Cd2Ga2Sn3 (P-1)

This crystal was derived from In2Ga2Sn3 (P-1) by replacing In by Cd.

Structure relaxed by PBEsol in a DFT program. Relaxed separately: the hybrid HSE06 and r2SCAN.

Computing times, on virtual CPUs of a shared AMD EPYC server
Method | k-points | One run
PBEsol | 10×7×6 | 2.3 min on 1 CPU
r2SCAN | 10×7×6 | 71 s on 2 CPUs
HSE06 | 8×6×5 | 98 s on 8 CPUs
One run is the wall time to compute the 7-atom cell from scratch, at fixed geometry with those k-points, plus any analysis of its bands, orbitals and charges, which differs between methods.

The relaxed crystal lies within 0.1 Å of the higher symmetry C2/m. In a test of crystals so near a higher symmetry, about one in twenty had stopped over 1 meV per atom short of its minimum. PBEsol: This metal's shear constants change too much with the k-mesh or smearing to give. HSE06 tends to make a metal's bands too wide and its moments too large, so a GGA is often nearer to measurement. The density of states is a broadened average over interpolated bands, and can be 20% or more from the value at the Fermi level itself.

The crystal is triclinic, P-1 (No. 2), with a = 4.058 Å, b = 6.923 Å, c = 7.005 Å, α = 63.6°, β = 73.2°, γ = 73.5°. Its sites are Ga 2i (0.630, 0.065, 0.668); Cd 2i (0.647, 0.629, 0.077); Sn 1a (0, 0, 0), 2i (0.131, 0.339, 0.395).

Formation energy (eV/atom): PBEsol gives 0.060, HSE06 gives 0.131, r2SCAN gives 0.138
Volume per atom (Å³): PBEsol gives 23.71, HSE06 gives 24.62, r2SCAN gives 24.32
Bulk modulus (GPa): PBEsol gives 52
Density of states at E_F (states/eV per atom): PBEsol gives 0.39, HSE06 gives 0.42, r2SCAN gives 0.37
Highest phonon at Γ (cm⁻¹): PBEsol gives 140, r2SCAN gives 134

It has no band gap in PBEsol. It has none in HSE06 either. The machine-learned potential PET-MAD-S 1.6 has no result, as it relaxes the crystal to another structure.

At 0 K, PBEsol finds no imaginary vibration at the zone centre. In PBEsol it is unstable against its elements.